Cubic CdZn7 from first principles

CdZn7 was derived from MgIn7 (Fm-3m) by replacing Mg by Cd, then replacing In by Zn.

Method
VASP relaxed the cell in r2SCAN, with PBE PAW potentials (Zn, Cd), a 450 eV cutoff, Gaussian smearing of 0.1 eV. A copy was also relaxed with the hybrid HSE06 (VASP) and PBEsol (VASP).

Computing times, on virtual CPUs of a shared Intel Xeon server
Method | k-points | One run
r2SCAN (VASP) | 7×7×7 | not given
r2SCAN (GPAW) | 7×7×7 | 5 min on 8 CPUs
PBEsol (VASP) | 7×7×7 | not given
HSE06 (VASP) | 6×6×6 | not given
One run is the wall time to compute the 8-atom cell from scratch, at fixed geometry with those k-points, plus any analysis of its bands, orbitals and charges, which differs between methods. HSE06 (VASP) takes its exact exchange from every second k-point along each axis.

A machine-learned potential finds that this structure, once disturbed, distorts and gains at least 6 meV per atom. HSE06 tends to make a metal's bands too wide and its moments too large, so a GGA is often nearer to measurement. The density of states is a broadened average over interpolated bands, and can be 20% or more from the value at the Fermi level itself.

Structure
The crystal is cubic (Fm-3m). Its primitive cell in extended XYZ format, in Å:
8
Lattice="0 3.9513 3.9513 3.9513 0 3.9513 3.9513 3.9513 0" pbc="T T T"
Cd 0 0 0
Zn 3.951 3.951 3.951
Zn 0 1.976 1.976
Zn 1.976 3.951 1.976
Zn 3.951 1.976 1.976
Zn 1.976 0 1.976
Zn 1.976 1.976 3.951
Zn 1.976 1.976 0

Stability
At 0 K, GAM in the program VASP finds no imaginary vibration at the zone centre, though the machine-learned potential MACE-MPA-0 finds almost no stiffness against one strain. In r2SCAN it is unstable against its elements.

Properties
Method | Formation energy (eV/atom) | Volume per atom (Å³) | Density of states at E_F (states/eV per atom) | Highest phonon at Γ (cm⁻¹)
r2SCAN | 0.082 | 15.42 | 0.30 | n/a
HSE06 | 0.078 | 16.18 | 0.33 | n/a
PBEsol | 0.066 | 15.21 | 0.32 | 196

It has no band gap in r2SCAN, and the states at the Fermi level are mainly Zn p and Zn s. It has none in HSE06 either. BLYP in the program Quantum ESPRESSO disagrees on the volume per atom, giving 17.77 Å³. Local-orbital LDA in the program SIESTA disagrees on the volume per atom, giving 14.05 Å³.